Crystal record: HfTiAsSb (P63mc)

HfTiAsSb was built from HfTiAsP (P63mc) by replacing P by Sb.

Method
Structure relaxed by r2SCAN in our DFT code. Also run on that structure: LDA+SOC (GPAW). Relaxed separately: the hybrid HSE06 (our DFT code) and PBEsol (our DFT code).

Computing times, on virtual CPUs of a shared AMD EPYC server
Method | k-points | One run
r2SCAN (our DFT code) | 11×11×3 | 77 s on 1 CPU
r2SCAN (VASP) | 11×11×3 | not given
PBEsol (our DFT code) | 11×11×3 | 44 s on 1 CPU
LDA+SOC (GPAW) | 11×11×3 | not given
revTPSS (VASP) | 11×11×3 | not given
OFR2 (VASP) | 11×11×3 | not given
HSE06 (our DFT code) | 9×9×3 | 65 s on 8 CPUs
HSEsol (our DFT code) | 9×9×3 | 72 s on 8 CPUs
PBEsol+DMFT (w2dynamics) | 10×10×2 | not given
One run is the wall time to compute the 8-atom cell from scratch, at fixed geometry with those k-points, plus any analysis of its bands, orbitals and charges, which differs between methods. DMFT's k-points and times are for primitive cells, which can have fewer atoms, and one run covers its bands and all the iterations of its loop.

HSE06 tends to make a metal's bands too wide and its moments too large, so a GGA is often nearer to measurement. The density of states is a broadened average over interpolated bands, and can be 20% or more from the value at the Fermi level itself.

Structure
data_HfTiAsSb
_symmetry_space_group_name_H-M 'P63mc'
_symmetry_Int_Tables_number 186
_cell_length_a 3.868
_cell_length_b 3.868
_cell_length_c 13.007
_cell_angle_alpha 90
_cell_angle_beta 90
_cell_angle_gamma 120
loop_
_atom_site_label
_atom_site_fract_x
_atom_site_fract_y
_atom_site_fract_z
Sb1 0 0 0.3821
Ti1 0.3333 0.6667 0.2533
As1 0.6667 0.3333 0.1433
Hf1 0.3333 0.6667 0.0239

Properties
Property | r2SCAN | HSE06 | PBEsol | LDA+SOC
Formation energy (eV/atom) | −0.744 | −0.732 | −0.665 | n/a
Volume per atom (Å³) | 21.07 | 21.00 | 20.36 | n/a
Bulk modulus (GPa) | 103 | 97 | 108 | n/a
Density of states at E_F (states/eV per atom) | 0.62 | 0.27 | 0.67 | 0.71
Shear modulus (GPa) | 57 | 57 | 52 | n/a
Debye temperature from elasticity (K) | 314 | 313 | 297 | n/a
Highest phonon at Γ (cm⁻¹) | n/a | 269 | 264 | n/a

It has no band gap in r2SCAN, and the states at the Fermi level are mainly Ti d and Hf d. It has none in HSE06 or HSEsol either. Dynamical mean-field theory (PBEsol+DMFT in w2dynamics; U = 3.7 eV and J = 0.57 eV on Ti d; a static U of 2 eV on As p and 2 eV on Sb p) describes the paramagnet at 600 K. Such results depend on U and J, and some true Mott insulators stay metals. The paramagnet is a Fermi liquid. It has a mass enhancement of 1.2 and no large unscreened d moment.

Stability
At 0 K, PBEsol finds no imaginary vibration at the zone centre.